Relaxed structures: ScInN2

A uniaxial stress strained ScInN2 along [001]. Positive strain is tensile. The atoms and the rest of the lattice relaxed, so that the only stress is the imposed one.

ScInN2 (P4/mmm), +1% uniaxial strain along [001], relaxed in PBEsol (Quantum ESPRESSO):
{"group": "P4/mmm", "cell": {"a": 3.205, "c": 4.646}, "sites": [["In", "1d", 0.5, 0.5, 0.5], ["N", "1b", 0, 0, 0.5], ["N", "1c", 0.5, 0.5, 0], ["Sc", "1a", 0, 0, 0]]}

ScInN2 (P4/mmm), +2% uniaxial strain along [001], relaxed in PBEsol (Quantum ESPRESSO):
{"group": "P4/mmm", "cell": {"a": 3.197, "c": 4.692}, "sites": [["In", "1d", 0.5, 0.5, 0.5], ["N", "1b", 0, 0, 0.5], ["N", "1c", 0.5, 0.5, 0], ["Sc", "1a", 0, 0, 0]]}

ScInN2 (P4/mmm), +3% uniaxial strain along [001], relaxed in PBEsol (Quantum ESPRESSO):
{"group": "P4/mmm", "cell": {"a": 3.19, "c": 4.738}, "sites": [["In", "1d", 0.5, 0.5, 0.5], ["N", "1b", 0, 0, 0.5], ["N", "1c", 0.5, 0.5, 0], ["Sc", "1a", 0, 0, 0]]}

ScInN2 (P4/mmm), +3% uniaxial strain along [001], other dimensions held, relaxed in PBEsol (Quantum ESPRESSO):
{"group": "P4/mmm", "cell": {"a": 3.214, "c": 4.738}, "sites": [["In", "1d", 0.5, 0.5, 0.5], ["N", "1b", 0, 0, 0.5], ["N", "1c", 0.5, 0.5, 0], ["Sc", "1a", 0, 0, 0]]}
